Relaxed structures: LiF

In LiF, one F atom in 18 was replaced by H, O or S. All runs used one cell of 36 atoms, in which the atoms and the lattice relaxed.

H substituting for F in LiF (P63mc), 1 in 18, relaxed in PBEsol (VASP):
{"group": "R3m", "cell": {"a": 9.3, "c": 14.386}, "sites": [["F", "3a", 0, 0, 0.2202], ["F", "3a", 0, 0, 0.886], ["F", "9b", 0.2218, 0.4437, 0.053], ["F", "9b", 0.222, 0.111, 0.7196], ["F", "9b", 0.222, 0.111, 0.0528], ["F", "18c", 0.0004, 0.3337, 0.8861], ["H", "3a", 0, 0, 0.5524], ["Li", "3a", 0, 0, 0.0162], ["Li", "3a", 0, 0, 0.351], ["Li", "3a", 0, 0, 0.684], ["Li", "9b", 0.2216, 0.4431, 0.183], ["Li", "9b", 0.2217, 0.1109, 0.1832], ["Li", "9b", 0.222, 0.444, 0.5167], ["Li", "18c", 0.0001, 0.3331, 0.6831]]}

O substituting for F in LiF (P63mc), 1 in 18, spin-polarized, relaxed in PBEsol (VASP):
{"group": "R3m", "cell": {"a": 9.381, "c": 14.21}, "sites": [["F", "3a", 0, 0, 0.2192], ["F", "3a", 0, 0, 0.8818], ["F", "9b", 0.2211, 0.1106, 0.0507], ["F", "9b", 0.2219, 0.4438, 0.3847], ["F", "9b", 0.2222, 0.4444, 0.0534], ["F", "18c", 0.0041, 0.334, 0.8856], ["Li", "3a", 0, 0, 0.0145], ["Li", "3a", 0, 0, 0.352], ["Li", "3a", 0, 0, 0.6927], ["Li", "9b", 0.2186, 0.4372, 0.1859], ["Li", "9b", 0.2206, 0.1103, 0.183], ["Li", "9b", 0.2208, 0.4415, 0.518], ["Li", "18c", 0.0011, 0.3335, 0.0173], ["O", "3a", 0, 0, 0.5451]]}

S substituting for F in LiF (P63mc), 1 in 18, spin-polarized, relaxed in PBEsol (VASP):
{"group": "R3m", "cell": {"a": 9.372, "c": 14.861}, "sites": [["F", "3a", 0, 0, 0.2159], ["F", "3a", 0, 0, 0.881], ["F", "9b", 0.2159, 0.4318, 0.4003], ["F", "9b", 0.219, 0.4379, 0.0455], ["F", "9b", 0.2218, 0.4437, 0.7159], ["F", "18c", 0.0079, 0.3402, 0.8863], ["Li", "3a", 0, 0, 0.0119], ["Li", "3a", 0, 0, 0.3485], ["Li", "3a", 0, 0, 0.7288], ["Li", "9b", 0.2047, 0.4094, 0.1677], ["Li", "9b", 0.2161, 0.4322, 0.5242], ["Li", "9b", 0.2208, 0.1104, 0.1792], ["Li", "18c", 0.0079, 0.3379, 0.3461], ["S", "3a", 0, 0, 0.571]]}
